Relaxed structures: K4CdP2

In K4CdP2, every P atom was replaced by As or Bi. Each began in the structure of K4CdP2, and the atoms and the lattice relaxed within its symmetry.

K4CdP2 (R-3m), relaxed in PBEsol+D3 (GPAW):
{"group": "R-3m", "cell": {"a": 5.579, "c": 26.385}, "sites": [["Cd", "3a", 0, 0, 0], ["K", "6c", 0, 0, 0.2092], ["K", "6c", 0, 0, 0.395], ["P", "6c", 0, 0, 0.0899]]}

K4CdP2 (R-3m), relaxed in SCAN (VASP):
{"group": "R-3m", "cell": {"a": 5.662, "c": 26.992}, "sites": [["Cd", "3a", 0, 0, 0], ["K", "6c", 0, 0, 0.2079], ["K", "6c", 0, 0, 0.3924], ["P", "6c", 0, 0, 0.0885]]}

K4CdAs2 (R-3m), relaxed in PBEsol+D3 (GPAW):
{"group": "R-3m", "cell": {"a": 5.691, "c": 27.098}, "sites": [["As", "6c", 0, 0, 0.0908], ["Cd", "3a", 0, 0, 0], ["K", "6c", 0, 0, 0.2095], ["K", "6c", 0, 0, 0.3931]]}

K4CdBi2 (R-3m), relaxed in r2SCAN (VASP):
{"group": "R-3m", "cell": {"a": 6.142, "c": 30.24}, "sites": [["Bi", "6c", 0, 0, 0.0905], ["Cd", "3a", 0, 0, 0], ["K", "6c", 0, 0, 0.2087], ["K", "6c", 0, 0, 0.3872]]}

K4CdBi2 (R-3m), relaxed in PBEsol+D3 (GPAW):
{"group": "R-3m", "cell": {"a": 6.03, "c": 29.431}, "sites": [["Bi", "6c", 0, 0, 0.0918], ["Cd", "3a", 0, 0, 0], ["K", "6c", 0, 0, 0.2104], ["K", "6c", 0, 0, 0.3863]]}

K4CdBi2 (R-3m), relaxed in SCAN (VASP):
{"group": "R-3m", "cell": {"a": 6.111, "c": 30.095}, "sites": [["Bi", "6c", 0, 0, 0.0902], ["Cd", "3a", 0, 0, 0], ["K", "6c", 0, 0, 0.2085], ["K", "6c", 0, 0, 0.3862]]}

K4CdAs2 (R-3m), held on the lattice of K4CdP2, relaxed in r2SCAN (VASP):
{"group": "R-3m", "cell": {"a": 5.682, "c": 27.104}, "sites": [["As", "6c", 0, 0, 0.0908], ["Cd", "3a", 0, 0, 0], ["K", "6c", 0, 0, 0.209], ["K", "6c", 0, 0, 0.3917]]}

K4CdAs2 (R-3m), held on the lattice of K4CdP2, relaxed in PBEsol (VASP):
{"group": "R-3m", "cell": {"a": 5.629, "c": 26.874}, "sites": [["As", "6c", 0, 0, 0.0914], ["Cd", "3a", 0, 0, 0], ["K", "6c", 0, 0, 0.2093], ["K", "6c", 0, 0, 0.3916]]}

K4CdAs2 (R-3m), held on the lattice of K4CdP2, relaxed in PBEsol+D3 (GPAW):
{"group": "R-3m", "cell": {"a": 5.579, "c": 26.385}, "sites": [["As", "6c", 0, 0, 0.0924], ["Cd", "3a", 0, 0, 0], ["K", "6c", 0, 0, 0.2109], ["K", "6c", 0, 0, 0.3937]]}
